Relaxed structures: NbCr2Se6

Sheets with different numbers of layers were taken from layered NbCr2Se6, stacked as in the bulk. Each sheet stands free in vacuum, and its atoms and in-plane lattice relaxed.

A sheet of NbCr2Se6 (C2/m), 1 layer, spin-polarized, relaxed in r2SCAN+rVV10:
9
Lattice="9.1593 0.0014 0 -0.6685 3.4335 0 0 0 16.2673" pbc="T T F"
Se 7.813 1.521 6.521
Se 2.001 0.389 6.573
Se 4.56 2.67 6.693
Nb 0 0 8.134
Cr 5.929 1.154 8.137
Cr 2.562 2.281 8.131
Se 3.931 0.765 9.574
Se 0.678 1.914 9.746
Se 6.49 3.045 9.694

A sheet of NbCr2Se6 (C2/m), 1 layer, spin-polarized, relaxed in rVV10:
9
Lattice="9.2516 0.006 0 -0.6735 3.4593 0 0 0 16.2673" pbc="T T F"
Se 2.028 0.395 6.544
Se 7.883 1.535 6.484
Se 4.606 2.692 6.705
Nb 0 0 8.134
Cr 6.027 1.173 8.141
Cr 2.551 2.292 8.127
Se 3.972 0.773 9.562
Se 6.55 3.07 9.723
Se 0.695 1.931 9.783

A sheet of NbCr2Se6 (C2/m), 2 layers, spin-polarized, relaxed in r2SCAN+rVV10:
18
Lattice="9.2083 0.0024 0 -0.6717 3.45 0 0 0 22.2289" pbc="T T F"
Se 2.009 0.391 6.547
Se 7.845 1.527 6.502
Se 4.573 2.681 6.692
Nb 0.021 0.004 8.099
Cr 5.96 1.16 8.122
Cr 2.559 2.289 8.119
Se 3.936 0.766 9.523
Se 6.533 3.062 9.644
Se 0.659 1.919 9.713
Se 4.489 2.664 12.516
Se 7.823 1.523 12.585
Se 1.884 0.367 12.706
Nb 5.799 1.129 14.13
Cr 2.589 2.294 14.11
Cr 8.397 3.425 14.107
Se 0.575 1.902 15.537
Se 3.811 0.742 15.682
Se 6.511 3.058 15.727

A sheet of NbCr2Se6 (C2/m), 2 layers, spin-polarized, relaxed in rVV10:
18
Lattice="9.2888 0.0025 0 -0.6775 3.48 0 0 0 22.2289" pbc="T T F"
Se 2.037 0.397 6.504
Se 7.904 1.539 6.454
Se 4.614 2.704 6.688
Nb 0.025 0.005 8.082
Cr 6.045 1.177 8.115
Cr 2.548 2.302 8.109
Se 3.968 0.773 9.507
Se 0.676 1.938 9.738
Se 6.584 3.088 9.662
Se 4.517 2.685 12.491
Se 7.898 1.538 12.567
Se 1.902 0.37 12.722
Nb 5.845 1.138 14.147
Cr 2.645 2.321 14.12
Cr 8.437 3.449 14.114
Se 0.579 1.919 15.54
Se 3.834 0.746 15.725
Se 6.578 3.087 15.774
